Sc4GaN5 (Immm)

Sc4GaN5 was derived from Sc4InN5 (Immm; itself made from ScN by substitution) by replacing In by Ga.

The geometry is from r2SCAN (500 eV cutoff) under symmetry constraints. Single-point runs followed with the hybrid HSE03. Values from PBEsol and the machine-learned potential SevenNet-0 follow a separate relaxation.

Computing times, on virtual CPUs of a shared Intel Xeon (Granite Rapids) server
Method | k-points | One run
r2SCAN | 8×8×8 | 2.1 min on 1 CPU
PBEsol | 8×8×8 | 2.2 min on 1 CPU
r2SCAN+rVV10 | 8×8×8 | 1.8 min on 1 CPU
HSE03 | 4×4×4 | 64 s on 6 CPUs
SevenNet-0 | n/a | under 1 s on 1 CPU
One run is the wall time to compute the 10-atom cell from scratch, at fixed geometry with those k-points, plus any analysis of its bands, orbitals and charges, which differs between methods.

data_Sc4GaN5
_symmetry_space_group_name_H-M 'Immm'
_symmetry_Int_Tables_number 71
_cell_length_a 3.145
_cell_length_b 4.484
_cell_length_c 15.63
_cell_angle_alpha 90
_cell_angle_beta 90
_cell_angle_gamma 90
loop_
_atom_site_label
_atom_site_fract_x
_atom_site_fract_y
_atom_site_fract_z
N1 0 0.5 0
N2 0.5 0 0.0959
N3 0 0.5 0.2001
Sc1 0 0 0.4023
Sc2 0 0 0.1984
Ga1 0 0 0

Sc has 6 N at 2.19 to 2.24 Å; Ga has 6 N at 2.17 to 2.24 Å.

Property | Method and value
Band gap (eV) | r2SCAN gives 0.81, HSE03 gives 1.28, PBEsol gives 0.33
Formation energy (eV/atom) | r2SCAN gives −1.758, PBEsol gives −1.653, SevenNet-0 gives −1.590
Volume per atom (Å³) | r2SCAN gives 11.02, PBEsol gives 10.84, SevenNet-0 gives 11.12
Bulk modulus (GPa) | r2SCAN gives 214, PBEsol gives 213, SevenNet-0 gives 206
Harmonic-mean electron mass (m_e) | r2SCAN gives 0.323, PBEsol gives 0.271
Harmonic-mean hole mass (m_e) | r2SCAN gives 0.43, PBEsol gives 0.41

In r2SCAN the gap is indirect; the valence edge is mainly N p; the conduction edge is mainly Sc d.

At 0 K, PBEsol finds no imaginary vibration at the zone centre.